V3Fe3C4 (Amm2)

The starting structure is that of Mo3Mn3B4 (Amm2), with Mn replaced by V, Mo replaced by Fe, and B replaced by C.

VASP relaxed the atoms and the lattice in PBE, with PBE PAW potentials (C, V_pv, Fe_pv), a 520 eV cutoff, Gaussian smearing of 0.1 eV and 5×5×5 k-points along the computed cell's own vectors. The spins are collinear and spin–orbit coupling is left out, so no moment has an orbital part. An atom's moment is the part within a sphere round it, so the atoms' moments needn't add up to the cell's. In a test, such moments on V to Ni lay typically 0.2 to 0.4 μB from measured ordered moments. In a test, a search of spin orders like the one below ended with antiparallel spins for three in four known antiferromagnets, and with parallel ones for seven in eight ferromagnets.

Computing times, on virtual CPUs of a shared Intel Xeon server
Method | k-points | Work | Runs | Total CPU time
PBE (VASP) | 5×5×5 | 1 cell of 20 atoms, relaxed | 11 | 10 h
A total includes any relaxation, mostly from another method's geometry, and further runs for band edges, spin states, other properties or references, whose cells and meshes can differ.

A machine-learned potential finds that the relaxed structure, once disturbed, distorts and gains about 31 meV per atom or more. The PBE formation energy is against the pure elements, each relaxed by the same method, and has no fitted corrections. In a test on known compounds, such values lay typically 0.05 eV per atom from measured enthalpies, and over 0.18 in one case of ten.

The crystal is orthorhombic (Amm2). Its 20-atom cell in POSCAR format:
V3Fe3C4
1.0
0 3.8777 3.9868
0 -3.8777 3.9868
5.9608 0 0
C V Fe
8 6 6
Direct
0.0905 0.0905 0
0.9088 0.9088 0
0.6117 0.4203 0
0.4203 0.6117 0
0.0905 0.0905 0.5
0.9088 0.9088 0.5
0.6117 0.4203 0.5
0.4203 0.6117 0.5
0.4999 0.0057 0
0.0057 0.4999 0
0.7245 0.7245 0.25
0.4999 0.0057 0.5
0.0057 0.4999 0.5
0.7245 0.7245 0.75
0.2464 0.2464 0.25
0.2355 0.7566 0.25
0.7566 0.2355 0.25
0.2464 0.2464 0.75
0.2355 0.7566 0.75
0.7566 0.2355 0.75

Spin moments in μB, in the same order of atoms:
PBE: 0.00 0.00 0.00 0.00 0.00 0.00 0.00 0.00 0.00 0.00 0.01 0.00 0.00 −0.01 1.35 1.00 1.00 −1.35 −1.00 −1.00

Net spin moment of the 20-atom cell: PBE gives 0.00 μB
Formation energy: PBE gives 0.189 eV/atom
Volume: PBE gives 9.21 Å³ per atom

In PBE the state given has antiparallel spins that cancel, and no gap or one of under 0.1 eV. Its spins started with sizes of 3 μB on Fe. The cell was doubled to hold this order. The crystal was first relaxed from a start with parallel spins, and two other patterns of signs were then tried at that geometry. The lower lay 2 meV per atom of Fe below the first state, so it was relaxed in its turn and is the one given. The first had parallel spins, with a net moment of 5.38 μB for this cell. So small a difference leaves the true order open. The relaxation kept the symmetry of the atoms and their starting spins. Any distortions of under 0.02 Å were then averaged out.

As the formation energy is positive, the crystal is unstable against its elements in this method.